Relaxed structures: Ga4SnSb2Se

In Ga4SnSb2Se, one Sb atom in 8 was replaced by S or Te. All runs used one cell of 32 atoms, in which the atoms and the lattice relaxed.

S substituting for Sb in Ga4SnSb2Se (I-42m), 1 in 8, relaxed in r2SCAN:
{"group": "I-4", "cell": {"a": 8.558, "c": 24.163}, "sites": [["Ga", "8g", 0.0032, 0.7445, 0.3164], ["Ga", "8g", 0.0042, 0.7531, 0.8123], ["Ga", "8g", 0.0043, 0.7594, 0.0604], ["Ga", "8g", 0.0055, 0.2492, 0.5647], ["S", "2a", 0, 0, 0], ["Sb", "2b", 0, 0, 0.5], ["Sb", "2c", 0, 0.5, 0.25], ["Sb", "2d", 0, 0.5, 0.75], ["Sb", "4e", 0, 0, 0.2537], ["Sb", "4f", 0, 0.5, 0.5018], ["Se", "8g", 0.2435, 0.2455, 0.1232], ["Sn", "8g", 0.2445, 0.2512, 0.8752]]}

S substituting for Sb in Ga4SnSb2Se (I-42m), 1 in 8, relaxed in PBEsol:
{"group": "I-4", "cell": {"a": 8.536, "c": 24.008}, "sites": [["Ga", "8g", 0.0047, 0.7603, 0.0603], ["Ga", "8g", 0.0048, 0.7437, 0.3169], ["Ga", "8g", 0.0054, 0.7536, 0.8121], ["Ga", "8g", 0.0068, 0.2492, 0.5649], ["S", "2a", 0, 0, 0], ["Sb", "2b", 0, 0, 0.5], ["Sb", "2c", 0, 0.5, 0.25], ["Sb", "2d", 0, 0.5, 0.75], ["Sb", "4e", 0, 0, 0.2544], ["Sb", "4f", 0, 0.5, 0.5018], ["Se", "8g", 0.2424, 0.2448, 0.123], ["Sn", "8g", 0.2442, 0.2517, 0.875]]}

Te substituting for Sb in Ga4SnSb2Se (I-42m), 1 in 8, relaxed in r2SCAN:
{"group": "I-4", "cell": {"a": 8.612, "c": 24.377}, "sites": [["Ga", "8g", 0.0004, 0.7412, 0.0666], ["Ga", "8g", 0.0018, 0.7491, 0.3138], ["Ga", "8g", 0.0028, 0.2481, 0.5641], ["Ga", "8g", 0.0043, 0.7507, 0.813], ["Sb", "2b", 0, 0, 0.5], ["Sb", "2c", 0, 0.5, 0.25], ["Sb", "2d", 0, 0.5, 0.75], ["Sb", "4e", 0, 0, 0.2506], ["Sb", "4f", 0, 0.5, 0.5015], ["Se", "8g", 0.2496, 0.2501, 0.1249], ["Sn", "8g", 0.2461, 0.7475, 0.6263], ["Te", "2a", 0, 0, 0]]}

Te substituting for Sb in Ga4SnSb2Se (I-42m), 1 in 8, relaxed in PBEsol:
{"group": "I-4", "cell": {"a": 8.588, "c": 24.227}, "sites": [["Ga", "8g", 0.0006, 0.7414, 0.0665], ["Ga", "8g", 0.0033, 0.7487, 0.3141], ["Ga", "8g", 0.0038, 0.248, 0.5643], ["Ga", "8g", 0.0059, 0.7509, 0.813], ["Sb", "2b", 0, 0, 0.5], ["Sb", "2c", 0, 0.5, 0.25], ["Sb", "2d", 0, 0.5, 0.75], ["Sb", "4e", 0, 0, 0.2509], ["Sb", "4f", 0, 0.5, 0.5017], ["Se", "8g", 0.2492, 0.2499, 0.1248], ["Sn", "8g", 0.2458, 0.7472, 0.6266], ["Te", "2a", 0, 0, 0]]}
